Orthorhombic HfSnTe10 from first principles

HfSnTe10 was built from HfZrTe10 (Amm2; itself made from ZrTe5 by substitution) by replacing Zr by Sn.

Method
We optimised the atoms and lattice with plane-wave PBE+D3(BJ) in VASP, keeping the symmetry.

Computing times, on virtual CPUs of a shared server
Method | k-points | One run
PBE+D3(BJ) (VASP) | 8×8×2 | 2.1 min on 6 CPUs
One run is the wall time to compute the 12-atom cell from scratch, at fixed geometry with those k-points, plus any analysis of its bands, orbitals and charges, which differs between methods.

A machine-learned potential finds that this structure, once disturbed, distorts and gains at least 25 meV per atom. The density of states is a broadened average over interpolated bands, and can be 20% or more from the value at the Fermi level itself.

Structure
Orthorhombic, Amm2 (No. 38), with a = 12.947 Å, b = 3.941 Å, c = 15.426 Å
Sn 2b (1/2, 0, 0.6684)
Te 2b (1/2, 0, 0.3596), 2a (0, 0, 0.6735), 4c (0.3920, 0, 0.0439), 4c (0.1135, 0, 0.9246), 4c (0.3226, 0, 0.8068), 4c (0.1891, 0, 0.2130)
Hf 2a (0, 0, 0.3219)

Properties
Property | PBE+D3(BJ)
Formation energy (eV/atom) | −0.154
Volume per atom (Å³) | 32.80
Density of states within 0.4 eV of E_F (states/eV per atom) | 0.41

It has no band gap in PBE+D3(BJ), and the states at the Fermi level are mainly Te p.